Relaxed structures: Ir4Co5

The outermost plane of Co on both faces of a (110) film of Ir4Co5 was replaced by Ni, Ru or Rh. The film has 18 atoms in its cell. They relaxed, at the in-plane lattice that an earlier step gave it.

A (110) film of Ir4Co5, about 11 Å thick ({100} on the underlying cubic axes), spin-polarized, relaxed in PBEsol:
18
Lattice="5.7691 0.0007 0 -1.1309 3.43 0 0 0 22.1719" pbc="T T F"
Ir 0 0 6.547
Co 3.499 1.154 6.594
Co 1.139 2.277 6.594
Ir 1.73 0.57 8.33
Co -0.565 1.715 8.289
Ir 2.908 2.86 8.33
Ir 0 0 10.173
Co 3.44 1.134 10.218
Co 1.198 2.296 10.218
Co 1.764 0.582 11.954
Ir -0.565 1.715 11.999
Co 2.874 2.849 11.954
Ir 3.474 1.145 13.842
Ir 1.164 2.285 13.842
Co 0 0 13.883
Co 1.705 0.562 15.578
Ir -0.565 1.715 15.625
Co 2.933 2.869 15.578

A (110) film of Ir4Co5, about 11 Å thick ({100} on the underlying cubic axes), spin-polarized, relaxed in r2SCAN (doubtful):
18
Lattice="5.7691 0.0007 0 -1.1309 3.43 0 0 0 22.1719" pbc="T T F"
Ir 0 0 6.402
Co 3.481 1.148 6.426
Co 1.158 2.283 6.426
Co -0.565 1.715 8.213
Ir 1.716 0.566 8.271
Ir 2.923 2.865 8.271
Ir 0 0 10.157
Co 3.414 1.126 10.187
Co 1.224 2.305 10.187
Co 1.79 0.59 11.985
Ir -0.565 1.715 12.015
Co 2.848 2.841 11.985
Ir 3.488 1.15 13.901
Ir 1.15 2.281 13.901
Co 0 0 13.959
Co 1.723 0.568 15.746
Co 2.915 2.863 15.746
Ir -0.565 1.715 15.769

A (110) film of Ir4Co5, about 11 Å thick ({100} on the underlying cubic axes), with Ni for the outermost Co, spin-polarized, relaxed in PBEsol:
18
Lattice="5.7691 0.0007 0 -1.1309 3.43 0 0 0 22.0796" pbc="T T F"
Ir 0 0 6.517
Ni 3.5 1.154 6.549
Ni 1.138 2.277 6.549
Ir 1.729 0.57 8.296
Co -0.565 1.715 8.267
Ir 2.909 2.861 8.296
Ir 0 0 10.122
Co 3.447 1.137 10.138
Co 1.191 2.294 10.138
Co 1.757 0.579 11.942
Co 2.882 2.852 11.942
Ir -0.565 1.715 11.958
Co 0 0 13.812
Ir 3.475 1.146 13.783
Ir 1.163 2.285 13.783
Ni 1.704 0.562 15.53
Ni 2.934 2.869 15.53
Ir -0.565 1.715 15.562

A (110) film of Ir4Co5, about 11 Å thick ({100} on the underlying cubic axes), with Ni for the outermost Co, spin-polarized, relaxed in r2SCAN (doubtful):
18
Lattice="5.7691 0.0007 0 -1.1309 3.43 0 0 0 22.0796" pbc="T T F"
Ir 0 0 6.429
Ni 3.513 1.158 6.463
Ni 1.125 2.272 6.463
Ir 1.73 0.57 8.233
Co -0.565 1.715 8.186
Ir 2.909 2.86 8.233
Ir 0 0 10.108
Co 3.412 1.125 10.157
Co 1.226 2.306 10.157
Co 1.792 0.591 11.923
Co 2.846 2.84 11.923
Ir -0.565 1.715 11.972
Ir 3.474 1.145 13.846
Ir 1.164 2.285 13.846
Co 0 0 13.893
Ni 1.691 0.557 15.616
Ni 2.948 2.873 15.616
Ir -0.565 1.715 15.651

A (110) film of Ir4Co5, about 11 Å thick ({100} on the underlying cubic axes), with Ru for the outermost Co, spin-polarized, relaxed in PBEsol:
18
Lattice="5.7691 0.0007 0 -1.1309 3.43 0 0 0 22.0796" pbc="T T F"
Ir 0 0 6.431
Ru 3.48 1.147 6.42
Ru 1.158 2.283 6.42
Co -0.565 1.715 8.209
Ir 1.713 0.565 8.281
Ir 2.925 2.866 8.281
Ir 0 0 10.125
Co 3.432 1.132 10.169
Co 1.206 2.299 10.169
Co 1.772 0.584 11.911
Co 2.866 2.847 11.911
Ir -0.565 1.715 11.955
Ir 3.49 1.151 13.799
Ir 1.148 2.28 13.799
Co 0 0 13.871
Ir -0.565 1.715 15.648
Ru 1.724 0.568 15.66
Ru 2.914 2.862 15.66

A (110) film of Ir4Co5, about 11 Å thick ({100} on the underlying cubic axes), with Ru for the outermost Co, spin-polarized, relaxed in r2SCAN (doubtful):
18
Lattice="5.7691 0.0007 0 -1.1309 3.43 0 0 0 22.0796" pbc="T T F"
Ir 0 0 6.322
Ru 3.487 1.15 6.327
Ru 1.151 2.281 6.327
Ir 1.712 0.564 8.215
Co -0.565 1.715 8.169
Ir 2.927 2.866 8.215
Ir 0 0 10.103
Co 3.415 1.126 10.153
Co 1.223 2.305 10.153
Co 1.788 0.59 11.927
Co 2.85 2.841 11.927
Ir -0.565 1.715 11.977
Co 0 0 13.91
Ir 3.492 1.151 13.865
Ir 1.146 2.279 13.865
Ru 1.717 0.566 15.753
Ir -0.565 1.715 15.757
Ru 2.922 2.865 15.753

A (110) film of Ir4Co5, about 11 Å thick ({100} on the underlying cubic axes), with Rh for the outermost Co, spin-polarized, relaxed in PBEsol:
18
Lattice="5.7691 0.0007 0 -1.1309 3.43 0 0 0 22.0796" pbc="T T F"
Rh 3.51 1.157 6.399
Rh 1.128 2.273 6.399
Ir 0 0 6.475
Co -0.565 1.715 8.244
Ir 1.72 0.567 8.304
Ir 2.918 2.864 8.304
Ir 0 0 10.122
Co 3.44 1.134 10.148
Co 1.198 2.296 10.148
Co 1.763 0.581 11.932
Co 2.875 2.849 11.932
Ir -0.565 1.715 11.958
Co 0 0 13.835
Ir 3.484 1.149 13.775
Ir 1.155 2.282 13.775
Ir -0.565 1.715 15.605
Rh 1.694 0.558 15.681
Rh 2.944 2.872 15.681

A (110) film of Ir4Co5, about 11 Å thick ({100} on the underlying cubic axes), with Rh for the outermost Co, spin-polarized, relaxed in r2SCAN (doubtful):
18
Lattice="5.7691 0.0007 0 -1.1309 3.43 0 0 0 22.0796" pbc="T T F"
Rh 3.522 1.161 6.306
Rh 1.116 2.269 6.306
Ir 0 0 6.369
Ir 1.725 0.569 8.242
Co -0.565 1.715 8.178
Ir 2.914 2.862 8.242
Ir 0 0 10.103
Co 3.413 1.125 10.154
Co 1.225 2.305 10.154
Co 1.791 0.59 11.926
Co 2.848 2.84 11.926
Ir -0.565 1.715 11.976
Ir 3.479 1.147 13.838
Ir 1.159 2.284 13.838
Co 0 0 13.901
Ir -0.565 1.715 15.711
Rh 1.682 0.554 15.774
Rh 2.957 2.876 15.774
